Crystal record: Ta2NbW6Al3 (Immm)

Ta2NbW6Al3 was derived from TaW2Al (Fm-3m; itself made from TaRu2Al by substitution) by replacing 33.3% of the Ta by Nb in an ordered pattern.

Method
Our DFT code relaxed the cell in PBEsol, with our DFT code's soft PAW datasets, plane waves to 420 eV, Gaussian smearing of 0.1 eV. A copy was also relaxed with the hybrid HSE06 (our DFT code) and the machine-learned potential PET-OMAD-S.

Computing times, on virtual CPUs of a shared AMD EPYC server
Method | k-points | One run
PBEsol (our DFT code) | 10×10×10 | 2 min on 1 CPU
OFR2 (VASP) | 10×10×10 | not given
r2SCAN (our DFT code) | 10×10×10 | 91 s on 2 CPUs
HSE06 (our DFT code) | 10×10×10 | 88 s on 16 CPUs
HISS (our DFT code) | 10×10×10 | 85 s on 16 CPUs
PET-OMAD-S | n/a | under 1 s on 1 CPU
One run is the wall time to compute the 12-atom cell from scratch, at fixed geometry with those k-points, plus any analysis of its bands, orbitals and charges, which differs between methods.

A machine-learned potential finds that this structure, once disturbed, distorts and gains at least 49 meV per atom. HSE06 tends to make a metal's bands too wide and its moments too large, so a GGA is often nearer to measurement. The density of states is a broadened average over interpolated bands, and can be 20% or more from the value at the Fermi level itself. The k-mesh alone changes the proportions of a cell here by 1.1%, so axial ratios and single lattice constants are uncertain by about that much.

Structure
Orthorhombic, Immm (No. 71), with a = 4.481 Å, b = 6.305 Å, c = 13.434 Å
Al 4j (1/2, 0, 0.1680), 2d (0, 1/2, 0)
Nb 2a (0, 0, 0)
Ta 4i (0, 0, 0.3337)
W 8l (0, 0.248, 0.1660), 4h (1/2, 0.247, 0)

Stability
At 0 K, r2SCAN in our DFT code finds no imaginary vibration at the zone centre, though PET-OMAD-S finds it unstable, with imaginary vibration at the zone centre (down to 29i cm⁻¹). In PBEsol it is unstable against its elements.

Properties
Property | PBEsol | HSE06 | PET-OMAD-S
Formation energy (eV/atom) | 0.137 | 0.151 | 0.139
Volume per atom (Å³) | 15.81 | 16.21 | 15.88
Bulk modulus (GPa) | 229 | n/a | n/a
Density of states within 0.4 eV of E_F (states/eV per atom) | 0.90 | 0.51 | n/a

It has no band gap in PBEsol, and the states at the Fermi level are mainly W d. It has none in HSE06 or HISS either.